Relaxed structures: Si2CGe

Films of Si2CGe with (11-20) faces were cut to different thicknesses. Each has the bulk's composition, and bare surfaces. Indices refer to the conventional cell of the ordered crystal (P3m1). The in-plane lattice was held at the bulk's, and all atoms relaxed.

The (11-20) surface of Si2CGe (P3m1), 3.4 Å film, relaxed in PBEsol (GPAW):
16
Lattice="11.8015 0 0 0 5.9717 0 0 0 14.7232" pbc="T T F"
Ge 0.251 0.842 5.946
Ge 8.848 2.645 5.916
Si 2.316 0.911 7.131
Si 10.942 2.577 7.081
C 5.936 0.987 7.185
C 3.231 2.439 7.191
Si 7.735 1.044 7.262
Si 5.02 2.489 7.251
C 5.936 3.972 7.538
Si 7.735 4.03 7.461
C 3.231 5.425 7.533
Si 5.02 5.475 7.472
Si 2.316 3.897 7.592
Si 10.942 5.563 7.642
Ge 0.251 3.828 8.778
Ge 8.848 5.631 8.807

The (11-20) surface of Si2CGe (P3m1), 5.2 Å film, relaxed in PBEsol (GPAW):
24
Lattice="11.8015 0 0 0 5.9717 0 0 0 16.4464" pbc="T T F"
Ge 0.239 0.67 5.874
Ge 8.68 3.253 5.884
Si 7.65 1.273 6.777
C 5.843 0.975 6.899
Si 10.782 2.503 6.932
Si 5.155 5.243 6.894
Si 2.386 0.826 7.012
C 3.353 5.205 6.971
Si 11.144 0.298 8.223
C 3.19 2.134 8.223
Si 5.078 2.096 8.223
Si 7.669 3.551 8.223
Si 2.661 3.973 8.223
C 5.804 3.955 8.223
Ge 0.288 4.075 8.223
Ge 8.831 5.712 8.223
Si 2.386 0.826 9.434
C 5.843 0.975 9.548
Si 10.782 2.503 9.514
C 3.353 5.205 9.475
Si 5.155 5.243 9.552
Si 7.65 1.273 9.67
Ge 0.239 0.67 10.572
Ge 8.68 3.253 10.562

The (11-20) surface of Si2CGe (P3m1), 6.9 Å film, relaxed in PBEsol (GPAW):
32
Lattice="11.8015 0 0 0 5.9717 0 0 0 18.1696" pbc="T T F"
Ge 0.407 0.708 5.595
Ge 8.693 3.166 5.692
Si 10.915 2.478 6.575
Si 7.586 1.313 6.653
C 5.825 0.958 6.905
Si 2.427 0.857 6.991
C 3.294 5.227 7.084
Si 5.071 5.3 7.158
Si 11.104 0.309 7.92
Si 7.691 3.642 8.054
Ge 0.171 4.001 8.115
Ge 8.738 5.802 8.086
Si 5.106 2.026 8.23
C 3.162 2.079 8.231
C 5.775 3.924 8.238
Si 2.594 3.993 8.279
C 5.775 0.938 9.931
Si 2.594 1.007 9.891
Si 5.106 5.012 9.94
C 3.162 5.065 9.939
Si 7.691 0.656 10.116
Ge 0.171 1.015 10.055
Ge 8.738 2.816 10.083
Si 11.104 3.295 10.25
Si 5.071 2.314 11.012
C 3.294 2.241 11.086
Si 2.427 3.843 11.178
C 5.825 3.944 11.265
Si 7.586 4.299 11.516
Si 10.915 5.464 11.595
Ge 8.693 0.18 12.477
Ge 0.407 3.693 12.574

The (11-20) surface of Si2CGe (P3m1), 8.6 Å film, relaxed in PBEsol (GPAW):
40
Lattice="11.8015 0 0 0 5.9717 0 0 0 19.8928" pbc="T T F"
Ge 0.502 0.674 5.574
Ge 8.687 3.231 5.638
Si 10.912 2.429 6.483
Si 7.513 1.389 6.561
C 5.785 0.989 6.918
Si 2.461 0.866 7.059
C 3.308 5.219 7.132
Si 5.065 5.312 7.204
Si 11.087 0.28 7.861
Ge 0.198 3.998 7.917
Ge 8.687 5.845 7.941
Si 7.665 3.686 8.008
Si 5.113 1.992 8.339
C 5.77 3.917 8.334
Si 2.603 3.987 8.345
C 3.176 2.071 8.379
Si 7.658 0.773 9.946
Ge 0.215 1.025 9.946
Si 2.621 0.98 9.946
C 5.717 0.981 9.946
Ge 8.738 2.863 9.946
Si 11.087 3.209 9.946
C 3.157 4.925 9.946
Si 5.136 4.942 9.946
C 3.176 2.071 11.514
Si 2.603 3.987 11.548
Si 5.113 1.992 11.554
C 5.77 3.917 11.558
Si 7.665 3.686 11.885
Si 11.087 0.28 12.032
Ge 0.198 3.998 11.975
Ge 8.687 5.845 11.951
Si 5.065 5.312 12.689
Si 2.461 0.866 12.834
C 3.308 5.219 12.761
C 5.785 0.989 12.975
Si 7.513 1.389 13.331
Si 10.912 2.429 13.41
Ge 0.502 0.674 14.319
Ge 8.687 3.231 14.255
